Computed properties of Nb2MoVS8 (Pm)

This crystal was built from Nb2MoVO8 (Pm; itself made from VO2 by substitution) by replacing O by S.

How was it computed?
VASP relaxed the cell in PBEsol, with PBE PAW potentials (S, V_sv, Nb_sv, Mo_sv), a 520 eV cutoff, Gaussian smearing of 0.1 eV.

Computing times, on virtual CPUs of a shared server
Method | k-points | One run
PBEsol (VASP) | 5×9×3 | 1.8 min on 4 CPUs
revTPSS (VASP) | 5×9×3 | 8.3 min on 2 CPUs
One run is the wall time to compute the 12-atom cell from scratch, at fixed geometry with those k-points, plus any analysis of its bands, orbitals and charges, which differs between methods.

A machine-learned potential finds that this structure, once disturbed, distorts and gains at least 9 meV per atom. The density of states is a broadened average over interpolated bands, and can be 20% or more from the value at the Fermi level itself. The formation energy's elemental references include the S8 molecule.

What does the calculation predict?
Formation energy (eV/atom): PBEsol gives −0.840
Volume per atom (Å³): PBEsol gives 17.42
Density of states within 0.4 eV of E_F (states/eV per atom): PBEsol gives 0.66

It has no band gap in PBEsol, and the states at the Fermi level are mainly V d, Nb d and Mo d.

Where are the atoms?
The crystal is monoclinic (Pm). Its primitive cell in fractional coordinates:
a, b, c = 6.067, 3.206, 10.75 Å; α, β, γ = 90°, 89.74°, 90°
S 0.3364 0 0.1086
S 0.6508 0 0.3836
S 0.8453 0.5 0.1336
S 0.1621 0.5 0.3549
S 0.3501 0 0.6117
S 0.6601 0 0.8974
S 0.8472 0.5 0.6408
S 0.1458 0.5 0.8719
V 0.003 0 0.0045
Nb 0.9969 0 0.495
Nb 0.4974 0.5 0.7575
Mo 0.5047 0.5 0.2406